Crystal record: BaEuCu2Se2F2 (P4mm)

This crystal was modelled from EuCuSeF (P4/nmm) by making a 1 + 1 superlattice of Eu and Ba (100) planes.

The geometry is from PBEsol (VASP, 520 eV cutoff) under symmetry constraints. Single-point runs followed with r2SCAN (VASP). Values from the machine-learned potential SevenNet-0 follow a separate relaxation.

Computing times, on virtual CPUs of a shared Intel Xeon server
Method | k-points | One run
PBEsol (VASP) | 9×9×4 | 5.6 min on 16 CPUs
r2SCAN (VASP) | 9×9×4 | 8.9 min on 8 CPUs
MS-PBEl (VASP) | 9×9×4 | 7.7 min on 8 CPUs
HSE06 (VASP) | 5×5×3 | 25 min on 16 CPUs
SevenNet-0 | n/a | under 1 s on 1 CPU
One run is the wall time to compute the 8-atom cell from scratch, at fixed geometry with those k-points, plus any analysis of its bands, orbitals and charges, which differs between methods.

PBEsol: Without U the 4f levels lie too near the Fermi level. r2SCAN: Without U the 4f levels lie too near the Fermi level. The spins were started parallel, and another order may lie lower.

The crystal is tetragonal (P4mm). Its primitive cell in JSON:
{"lattice_angstrom": [[-4.0638, 0.0, 0.0], [0.0, 0.0, -4.0638], [0.0, -8.8371, 0.0]], "species": ["F", "F", "Cu", "Cu", "Se", "Se", "Ba", "Eu"], "fractional": [[0.0, 0.0, 0.5171], [0.5, 0.5, 0.5171], [0.0, 0.0, 0.9888], [0.5, 0.5, 0.9888], [0.0, 0.5, 0.8268], [0.5, 0.0, 0.1532], [0.0, 0.5, 0.3326], [0.5, 0.0, 0.6756]]}

Band gap (eV): PBEsol gives 0.00, r2SCAN gives 0.35
Formation energy (eV/atom): PBEsol gives −2.031, SevenNet-0 gives −1.998
Spin moment per atom (μB): PBEsol gives 0.87, r2SCAN gives 0.87
Volume per atom (Å³): PBEsol gives 18.24, SevenNet-0 gives 19.45
Bulk modulus (GPa): SevenNet-0 gives 59

It has no band gap in PBEsol, and the states at the Fermi level are mainly Eu f. r2SCAN-L in the program VASP has no result, as it failed a test of convergence.

At 0 K, SevenNet-0 finds no imaginary vibration in a supercell of 32 atoms.